Relaxed structures: ScGaO3

The amount of N in ScGaO3 was varied, by putting it in place of one O atom in cells of 20 and 10 atoms. In each cell the atoms and the lattice relaxed.

N substituting for O in ScGaO3 (R3c), 8.33% N, spin-polarized, relaxed in PBE (VASP):
20
Lattice="-2.6023 4.575 0.075 5.2162 0.0067 -0.0361 -2.5418 1.4052 -9.3248" pbc="T T T"
Ga -2.541 4.478 -8.94
O 0.754 1.523 -8.182
O -1.504 3.037 -8.129
O 0.931 4.289 -8.145
Sc 2.665 1.405 -7.363
Ga 0.039 2.943 -6.669
O 1.796 2.746 -5.851
O -0.965 1.503 -5.812
O -0.65 4.56 -5.825
Sc -2.532 4.42 -4.946
Ga 2.653 1.454 -4.38
O -1.834 3.033 -3.512
O 1.089 4.603 -3.465
N 0.935 1.27 -3.423
Sc -0.014 3.078 -2.6
Ga -2.659 4.651 -1.948
O -0.722 1.673 -1.094
O 1.574 3.205 -1.107
O -0.884 4.437 -1.134
Sc 2.59 1.56 -0.334

N substituting for O in ScGaO3 (R3c), 16.7% N, spin-polarized, relaxed in PBE (VASP):
10
Lattice="-2.5844 4.6352 0.17 5.1952 0.0151 -0.0747 -2.5356 -1.6916 -4.7164" pbc="T T T"
Ga -2.519 1.417 -4.296
O -1.494 -0.045 -3.509
O -1.787 3.008 -3.498
N 0.951 1.237 -3.439
Sc 0.017 3.046 -2.566
Ga -0.053 0.033 -2.025
O 1.735 -0.2 -1.258
O -0.708 1.628 -1.117
O 1.621 3.185 -1.073
Sc 2.615 1.485 -0.326
